Crystal record: CaMnF6 (C2/m)

This crystal was modelled from CaMnF6 (R-3) by relaxing it anew from a structure of space group C2/m.

We optimised the atoms and lattice with plane-wave r2SCAN in VASP, keeping the symmetry. For comparison we relaxed it with the hybrid HSE06 (VASP).

Computing times, on virtual CPUs of a shared AMD EPYC server
Method | k-points | One run
r2SCAN (VASP) | 5×5×5 | 4.9 min on 6 CPUs
r2SCAN+SOC (VASP) | 5×5×5 | 9.7 min on 16 CPUs
HSE06 (VASP) | 3×3×3 | 8.1 min on 16 CPUs
RPA@r2SCAN (VASP) | n/a | 1.7 h on 16 CPUs
One run is the wall time to compute the 8-atom cell from scratch, at fixed geometry with those k-points, plus any analysis of its bands, orbitals and charges, which differs between methods. Semilocal runs correct the energies, forces and stresses of HSE06 (VASP) for a coarse k-mesh, and a single run's time leaves them out. The RPA's time for a cell covers about twenty starts of its program, on the primitive cell and several k-meshes, which count as one run.

The cell's proportions changed by 29% as it relaxed. The formation energy's elemental references include antiferromagnetic fcc Mn. The HSE06 k-mesh is coarse, which can put its gap about 0.05 eV off. Bulk CaMnF6 (C2/m) was computed with parallel spins. At its relaxed geometry under PBEsol, one antiparallel start ends within 15 meV per magnetic atom, so the true order is left open.

The crystal is monoclinic (C2/m). Its primitive cell in JSON:
{"lattice_angstrom": [[4.6518, -2.8721, -0.1755], [4.6518, 2.8721, -0.1755], [-2.8944, 0.0, 4.6028]], "species": ["F", "F", "F", "F", "F", "F", "Ca", "Mn"], "fractional": [[0.2797, 0.2797, 0.4054], [0.7203, 0.7203, 0.5946], [0.7823, 0.3373, 0.7773], [0.2177, 0.6627, 0.2227], [0.6627, 0.2177, 0.2227], [0.3373, 0.7823, 0.7773], [0.0, 0.0, 0.0], [0.5, 0.5, 0.5]]}

At 0 K, r2SCAN finds a vibration that is very soft or unstable. In r2SCAN another structure, of space group R-3, lies 6 meV/atom lower. The RPA's numerical error is about 5 meV per atom in a crystal with a clear gap and 15 in one without (40 in a magnetic metal), or at times three times that, so it doesn't resolve smaller differences. Its formation energies count from magnetic elements whose own energies can be 0.1 to 0.2 eV per atom off. In RPA@r2SCAN (VASP), at the r2SCAN geometry, this crystal's formation energy from the elements is −3.085 eV/atom, and another structure, of space group R-3, lies 6 meV/atom lower.

Method | Band gap (eV) | Formation energy (eV/atom) | Spin moment per atom (μB) | Volume per atom (Å³)
r2SCAN | 3.37 | −3.281 | 0.37 | 15.01
HSE06 | 5.46 | −3.082 | 0.38 | 15.88

In r2SCAN the valence edge is mainly Mn d and F p; the conduction edge is mainly Mn d and F p. PBEsol+DMFT in the program w2dynamics has no result, as its self-consistent loop didn't settle.